TiSnNbSe6 (Cm)

TiSnNbSe6 was built from TiSnPtSe6 (Cm; itself made from PtSe2 by substitution) by replacing Pt by Nb.

How was it computed?
Structure relaxed by PBE+D3(BJ) in a DFT program.

Computing times, on virtual CPUs of a shared Intel Xeon (Granite Rapids) server
Method | k-points | One run
PBE+D3(BJ) | 8×5×8 | 3.7 min on 2 CPUs
One run is the wall time to compute the 9-atom cell from scratch, at fixed geometry with those k-points, plus any analysis of its bands, orbitals and charges, which differs between methods.

The density of states is a broadened average over interpolated bands, and can be 20% or more from the value at the Fermi level itself.

Where are the atoms?
The crystal is monoclinic, Cm (No. 8), with a = 19.354 Å, b = 3.565 Å, c = 5.873 Å, β = 91.0°. Its sites are Ti 2a (0.9938, 0, 0.001); Se 2a (0.8901, 0, 0.720), 2a (0.4461, 0, 0.273), 2a (0.2322, 0, 0.735), 2a (0.7853, 0, 0.260), 2a (0.5455, 0, 0.742), 2a (0.0990, 0, 0.270); Sn 2a (0.6641, 0, 0.001); Nb 2a (0.3439, 0, 0.998).

What does the calculation predict?
Method | Formation energy (eV/atom) | Volume per atom (Å³) | Density of states at E_F (states/eV per atom)
PBE+D3(BJ) | −0.735 | 22.51 | 0.34

It has no band gap in PBE+D3(BJ), and the states at the Fermi level are mainly Se p, Nb d and Ti d.